Relaxed structures: TaFeAs

One point defect at a time was put into TaFeAs: Fe vacancy; Ta-on-Fe antisite; Ta vacancy. The perfect cell has 24 atoms. Its lattice was held, and the atoms relaxed.

A neutral Fe vacancy in TaFeAs (Pnma), 24-atom cell, relaxed in r2SCAN:
23
Lattice="-6.2572 3.7215 0 6.2572 3.7215 0 0 -3.7215 -7.0397" pbc="T T T"
Fe 3.997 0.93 -6.565
As -4.414 0.93 -6.283
As 1.68 0.93 -6.185
Ta -0.088 -1.016 -5.755
Ta -0.088 2.877 -5.755
Ta -3.25 2.731 -4.791
Ta 3.007 2.851 -4.791
As -1.366 0.93 -4.463
As 4.804 0.93 -4.328
Fe 0.934 0.93 -3.953
Fe 0.868 4.652 -3.971
Fe -0.89 -0.914 -3.063
Fe -0.89 2.775 -3.063
As -4.842 2.77 -2.683
As 1.415 2.813 -2.683
Ta -2.94 0.93 -2.278
Ta 3.238 0.93 -2.246
Ta 0.091 0.93 -1.272
Ta 0.073 4.652 -1.28
As 4.505 2.719 -0.763
As -1.752 2.863 -0.763
Fe -4.055 2.751 -0.472
Fe 2.203 2.832 -0.472

A neutral Fe vacancy in TaFeAs (Pnma), 24-atom cell, relaxed in PBEsol:
23
Lattice="-6.2217 3.7108 0 6.2217 3.7108 0 0 -3.7108 -7.0232" pbc="T T T"
Fe 3.99 0.928 -6.559
As -4.384 0.928 -6.271
As 1.672 0.928 -6.165
Ta -0.089 -1.014 -5.74
Ta -0.089 2.869 -5.74
Ta -3.236 2.728 -4.779
Ta 2.986 2.838 -4.779
As -1.365 0.928 -4.47
As 4.778 0.928 -4.321
Fe 0.874 4.639 -3.956
Fe 0.926 0.928 -3.944
Fe -0.896 -0.909 -3.059
Fe -0.896 2.764 -3.059
As -4.813 2.762 -2.674
As 1.409 2.804 -2.674
Ta -2.91 0.928 -2.272
Ta 3.222 0.928 -2.25
Ta 0.093 0.928 -1.271
Ta 0.079 4.639 -1.272
As 4.477 2.702 -0.758
As -1.744 2.864 -0.758
Fe -4.039 2.738 -0.465
Fe 2.182 2.828 -0.465

A neutral Ta-on-Fe antisite in TaFeAs (Pnma), 24-atom cell, relaxed in r2SCAN:
24
Lattice="-6.2572 3.7215 0 6.2572 3.7215 0 0 -3.7215 -7.0397" pbc="T T T"
Ta -2.236 0.93 -6.629
Fe 4.027 0.93 -6.6
As 1.774 0.93 -6.165
As -4.697 0.93 -6.113
Ta -0.17 -0.831 -5.785
Ta -0.17 2.692 -5.785
Ta -3.238 2.752 -4.725
Ta 3.019 2.83 -4.725
As 4.87 0.93 -4.432
As -1.375 0.93 -4.208
Fe 0.923 0.93 -3.938
Fe 0.874 4.652 -3.93
Fe -0.871 -0.971 -3.097
Fe -0.871 2.832 -3.097
As -4.845 2.81 -2.67
As 1.412 2.772 -2.67
Ta -3.099 0.93 -2.253
Ta 3.315 0.93 -2.345
Ta 0.2 0.93 -1.253
Ta 0.13 4.652 -1.29
As -1.689 2.677 -0.955
As 4.568 2.905 -0.955
Fe -4.054 2.794 -0.429
Fe 2.203 2.788 -0.429

A neutral Ta-on-Fe antisite in TaFeAs (Pnma), 24-atom cell, relaxed in PBEsol:
24
Lattice="-6.2217 3.7108 0 6.2217 3.7108 0 0 -3.7108 -7.0232" pbc="T T T"
Ta -2.23 0.928 -6.611
Fe 4.015 0.928 -6.591
As 1.765 0.928 -6.153
As -4.679 0.928 -6.098
Ta -0.168 -0.829 -5.772
Ta -0.168 2.685 -5.772
Ta -3.229 2.743 -4.715
Ta 2.992 2.823 -4.715
As 4.839 0.928 -4.428
As -1.371 0.928 -4.2
Fe 0.925 0.928 -3.929
Fe 0.873 4.639 -3.914
Fe -0.872 -0.971 -3.096
Fe -0.872 2.826 -3.096
As -4.815 2.8 -2.659
As 1.406 2.767 -2.659
Ta 3.298 0.928 -2.343
Ta -3.074 0.928 -2.241
Ta 0.198 0.928 -1.253
Ta 0.135 4.639 -1.279
As -1.676 2.677 -0.955
As 4.545 2.889 -0.955
Fe -4.029 2.791 -0.423
Fe 2.193 2.775 -0.423

A neutral Ta vacancy in TaFeAs (Pnma), 24-atom cell, relaxed in r2SCAN:
23
Lattice="-6.2572 3.7215 0 6.2572 3.7215 0 0 -3.7215 -7.0397" pbc="T T T"
Fe -2.202 0.93 -6.616
Fe 4.085 0.93 -6.56
As 1.767 0.93 -6.279
As -4.594 0.93 -6.148
Ta -0.184 -0.761 -5.766
Ta -0.184 2.622 -5.766
Ta -3.229 2.823 -4.801
Ta 3.028 2.759 -4.801
As 4.895 0.93 -4.398
As -1.541 0.93 -4.099
Fe 0.862 0.93 -3.97
Fe 0.904 4.652 -3.98
Fe -0.825 -0.982 -3.084
Fe -0.825 2.843 -3.084
As -4.73 2.696 -2.651
As 1.527 2.886 -2.651
Ta 3.246 0.93 -2.269
Ta 0.177 0.93 -1.346
Ta 0.023 4.652 -1.277
As -1.792 2.696 -0.936
As 4.465 2.886 -0.936
Fe 2.193 2.715 -0.4
Fe -4.064 2.868 -0.4

A neutral Ta vacancy in TaFeAs (Pnma), 24-atom cell, relaxed in PBEsol:
23
Lattice="-6.2217 3.7108 0 6.2217 3.7108 0 0 -3.7108 -7.0232" pbc="T T T"
Fe -2.184 0.928 -6.606
Fe 4.066 0.928 -6.551
As 1.754 0.928 -6.247
As -4.572 0.928 -6.131
Ta -0.193 -0.764 -5.764
Ta -0.193 2.62 -5.764
Ta -3.216 2.8 -4.787
Ta 3.005 2.767 -4.787
As 4.861 0.928 -4.395
As -1.527 0.928 -4.087
Fe 0.871 0.928 -3.951
Fe 0.907 4.639 -3.965
Fe -0.824 -0.982 -3.086
Fe -0.824 2.837 -3.086
As -4.702 2.69 -2.639
As 1.52 2.876 -2.639
Ta 3.24 0.928 -2.266
Ta 0.181 0.928 -1.327
Ta 0.03 4.639 -1.268
As -1.784 2.684 -0.947
As 4.437 2.882 -0.947
Fe 2.176 2.71 -0.395
Fe -4.046 2.856 -0.395
